Hexagonal CaEu from first principles

The starting structure is that of Eu (Cmcm), with 1/2 of the Eu replaced by Ca in one ordered arrangement.

Structure relaxed by PBE in a DFT program. Relaxed separately: the machine-learned potential MACE-MPA-0 and r2SCAN.

Computing times, on virtual CPUs of a shared Intel Xeon (Granite Rapids) server
Method | k-points | One run
PBE | 6×12×12 | 54 s on 1 CPU
r2SCAN | 6×12×12 | 80 s on 2 CPUs
MACE-MPA-0 | n/a | under 1 s on 1 CPU
One run is the wall time to compute the 2-atom cell from scratch, at fixed geometry with those k-points, plus any analysis of its bands, orbitals and charges, which differs between methods.

The density of states is a broadened average over interpolated bands, and can be 20% or more from the value at the Fermi level itself. The orbitals' densities at the program's own Fermi level add up to more than the PBE density of states. Two such values in three are over 10% too low, and some by half. PBE: Without U the 4f levels lie too near the Fermi level. r2SCAN: Without U the 4f levels lie too near the Fermi level. The Fermi velocity is from interpolated bands, which at times puts it 10 to 20% too low. Bulk CaEu was computed with parallel spins. At its relaxed geometry under PBE, the lower of two antiparallel starts ends within 15 meV per magnetic atom, so the true order is left open.

{"space_group": "P-6m2 (No. 187)", "abc_angstrom": [3.885, 3.885, 6.466], "angles": [90, 90, 120], "sites": [["Ca", "1a", 0, 0, 0], ["Eu", "1f", 0.6667, 0.3333, 0.5]]}

Property | PBE | MACE-MPA-0 | r2SCAN
Formation energy (eV/atom) | 0.004 | 0.004 | −0.032
Spin moment per atom (μB) | 3.76 | n/a | 4.12
Volume per atom (Å³) | 42.26 | 42.82 | 43.88
Bulk modulus (GPa) | 15 | 15 | n/a
Density of states at E_F (states/eV per atom) | 1.54 | n/a | 0.94
Shear modulus (GPa) | 8 | 10 | n/a
Debye temperature from elasticity (K) | 140 | 153 | n/a
Highest phonon at Γ (cm⁻¹) | 123 | 118 | n/a
Mean Fermi velocity (10⁵ m/s) | 2.5 | n/a | 3.2

It has no band gap in PBE, and the states at the Fermi level are mainly Eu f.

At 0 K, PBE finds no imaginary vibration at the zone centre.